Relaxed structures: KNbS3

A uniaxial stress strained KNbS3 along [0001]. Positive strain is tensile. The atoms and the rest of the lattice relaxed, so that the only stress is the imposed one.

KNbS3 (R3m), -1.5% uniaxial strain along [0001], relaxed in PBE (GPAW):
{"group": "R3m", "cell": {"a": 6.947, "c": 8.574}, "sites": [["K", "3a", 0, 0, 0.4848], ["Nb", "3a", 0, 0, 0.0268], ["S", "9b", 0.0068, 0.5034, 0.4774]]}

KNbS3 (R3m), -0.75% uniaxial strain along [0001], relaxed in PBE (GPAW):
{"group": "R3m", "cell": {"a": 6.935, "c": 8.64}, "sites": [["K", "3a", 0, 0, 0.4847], ["Nb", "3a", 0, 0, 0.0275], ["S", "9b", 0.0072, 0.5036, 0.4771]]}

KNbS3 (R3m), +0.75% uniaxial strain along [0001], relaxed in PBE (GPAW):
{"group": "R3m", "cell": {"a": 6.911, "c": 8.77}, "sites": [["K", "3a", 0, 0, 0.4848], ["Nb", "3a", 0, 0, 0.0288], ["S", "9b", 0.0079, 0.504, 0.4767]]}

KNbS3 (R3m), +1.5% uniaxial strain along [0001], relaxed in PBE (GPAW):
{"group": "R3m", "cell": {"a": 6.901, "c": 8.836}, "sites": [["K", "3a", 0, 0, 0.4849], ["Nb", "3a", 0, 0, 0.0295], ["S", "9b", 0.0083, 0.5041, 0.4764]]}

KNbS3 (R3m), +1.5% uniaxial strain along [0001], other dimensions held, relaxed in PBE (GPAW):
{"group": "R3m", "cell": {"a": 6.923, "c": 8.836}, "sites": [["K", "3a", 0, 0, 0.4851], ["Nb", "3a", 0, 0, 0.0297], ["S", "9b", 0.0075, 0.5038, 0.4763]]}
